Sc3Ga2Al3N8 (Pm)

Sc3Ga2Al3N8 was derived from In3Ga2Al3N8 (Pm; itself made from AlN by substitution) by replacing In by Sc.

Structure relaxed by r2SCAN in the program VASP. Relaxed separately: PBEsol (VASP) and the machine-learned potential MACE-MPA-0.

Computing times, on virtual CPUs of a shared Intel Xeon server
Method | k-points | One run
r2SCAN (VASP) | 4×7×2 | 5 min on 2 CPUs
PBEsol (VASP) | 4×7×2 | 3.8 min on 1 CPU
SCAN (VASP) | 4×7×2 | 4.9 min on 4 CPUs
MACE-MPA-0 | n/a | under 1 s on 1 CPU
One run is the wall time to compute the 16-atom cell from scratch, at fixed geometry with those k-points, plus any analysis of its bands, orbitals and charges, which differs between methods.

The crystal is monoclinic, Pm (No. 6), with a = 5.790 Å, b = 3.277 Å, c = 10.156 Å, β = 90.1°. Its sites are N 1b (0.156, 1/2, 0.5399), 1a (0.354, 0, 0.8031), 1b (0.146, 1/2, 0.0539), 1a (0.354, 0, 0.3042), 1a (0.674, 0, 0.5635), 1b (0.811, 1/2, 0.8104), 1a (0.697, 0, 0.0582), 1b (0.809, 1/2, 0.3201); Al 1a (0.665, 0, 0.7527), 1b (0.822, 1/2, 0.5036), 1b (0.836, 1/2, 0.9991); Ga 1a (0.344, 0, 0.4984), 1a (0.673, 0, 0.2507); Sc 1b (0.163, 1/2, 3/4), 1b (0.155, 1/2, 0.2637), 1a (0.343, 0, 0.0085).

Property | r2SCAN | PBEsol | MACE-MPA-0
Band gap (eV) | 3.28 | 2.79 | n/a
Formation energy (eV/atom) | −1.452 | −1.326 | −1.255
Volume per atom (Å³) | 12.04 | 11.95 | 12.25
Bulk modulus (GPa) | n/a | n/a | 152
Harmonic-mean electron mass (m_e) | 0.308 | 0.297 | n/a

In r2SCAN the gap is nearly direct; the valence edge is mainly N p; the conduction edge is mainly N s and Ga s.

At 0 K, MACE-MPA-0 finds no imaginary vibration in a supercell of 32 atoms.